Relaxed structures: Ta2WAl

One point defect at a time was put into Ta2WAl: Al vacancy; Ta-on-Al antisite; Ta-on-W antisite. The perfect cell has 32 atoms. Its lattice was held, and the atoms relaxed.

A neutral Al vacancy in Ta2WAl (P4/mmm), 32-atom cell, relaxed in r2SCAN:
{"group": "I4/mmm", "cell": {"a": 9.429, "c": 12.075}, "sites": [["Al", "2b", 0, 0, 0.5], ["Al", "4c", 0, 0.5, 0], ["Al", "8h", 0.2496, 0.2496, 0], ["Ta", "16n", 0, 0.2411, 0.125], ["Ta", "16n", 0, 0.2511, 0.3738], ["W", "4d", 0, 0.5, 0.25], ["W", "4e", 0, 0, 0.2544], ["W", "8f", 0.25, 0.25, 0.25]]}

A neutral Al vacancy in Ta2WAl (P4/mmm), 32-atom cell, relaxed in PBEsol:
{"group": "I4/mmm", "cell": {"a": 9.368, "c": 12.054}, "sites": [["Al", "2b", 0, 0, 0.5], ["Al", "4c", 0, 0.5, 0], ["Al", "8h", 0.2499, 0.2499, 0.5], ["Ta", "16n", 0, 0.2411, 0.1248], ["Ta", "16n", 0, 0.2511, 0.3734], ["W", "4d", 0, 0.5, 0.25], ["W", "4e", 0, 0, 0.2543], ["W", "8f", 0.25, 0.25, 0.25]]}

A neutral Ta-on-Al antisite in Ta2WAl (P4/mmm), 32-atom cell, relaxed in r2SCAN:
{"group": "I4/mmm", "cell": {"a": 9.429, "c": 12.075}, "sites": [["Al", "2b", 0, 0, 0.5], ["Al", "4c", 0, 0.5, 0], ["Al", "8h", 0.2428, 0.2428, 0], ["Ta", "2a", 0, 0, 0], ["Ta", "16n", 0, 0.2495, 0.1312], ["Ta", "16n", 0, 0.2511, 0.3772], ["W", "4d", 0, 0.5, 0.25], ["W", "4e", 0, 0, 0.2601], ["W", "8f", 0.25, 0.25, 0.25]]}

A neutral Ta-on-Al antisite in Ta2WAl (P4/mmm), 32-atom cell, relaxed in PBEsol:
{"group": "I4/mmm", "cell": {"a": 9.368, "c": 12.054}, "sites": [["Al", "2b", 0, 0, 0.5], ["Al", "4c", 0, 0.5, 0], ["Al", "8h", 0.2428, 0.2428, 0], ["Ta", "2a", 0, 0, 0], ["Ta", "16n", 0, 0.2491, 0.1314], ["Ta", "16n", 0, 0.2515, 0.377], ["W", "4d", 0, 0.5, 0.25], ["W", "4e", 0, 0, 0.2599], ["W", "8f", 0.25, 0.25, 0.25]]}

A neutral Ta-on-W antisite in Ta2WAl (P4/mmm), 32-atom cell, relaxed in r2SCAN:
{"group": "I4/mmm", "cell": {"a": 9.429, "c": 12.075}, "sites": [["Al", "4d", 0, 0.5, 0.25], ["Al", "4e", 0, 0, 0.2491], ["Al", "8f", 0.25, 0.25, 0.25], ["Ta", "2a", 0, 0, 0], ["Ta", "16n", 0, 0.2497, 0.3768], ["Ta", "16n", 0, 0.2518, 0.1241], ["W", "2b", 0, 0, 0.5], ["W", "4c", 0, 0.5, 0], ["W", "8h", 0.2499, 0.2499, 0.5]]}

A neutral Ta-on-W antisite in Ta2WAl (P4/mmm), 32-atom cell, relaxed in PBEsol:
{"group": "I4/mmm", "cell": {"a": 9.368, "c": 12.054}, "sites": [["Al", "4d", 0, 0.5, 0.25], ["Al", "4e", 0, 0, 0.2491], ["Al", "8f", 0.25, 0.25, 0.25], ["Ta", "2a", 0, 0, 0], ["Ta", "16n", 0, 0.2497, 0.3771], ["Ta", "16n", 0, 0.2518, 0.1237], ["W", "2b", 0, 0, 0.5], ["W", "4c", 0, 0.5, 0], ["W", "8h", 0.2499, 0.2499, 0.5]]}

A neutral Ta-on-W antisite in Ta2WAl (P4/mmm), 32-atom cell, relaxed in r2SCAN+SOC:
{"group": "I4/mmm", "cell": {"a": 9.425, "c": 12.079}, "sites": [["Al", "4d", 0, 0.5, 0.25], ["Al", "4e", 0, 0, 0.249], ["Al", "8f", 0.25, 0.25, 0.25], ["Ta", "2a", 0, 0, 0], ["Ta", "16n", 0, 0.2497, 0.3766], ["Ta", "16n", 0, 0.2518, 0.1242], ["W", "2b", 0, 0, 0.5], ["W", "4c", 0, 0.5, 0], ["W", "8h", 0.2499, 0.2499, 0.5]]}
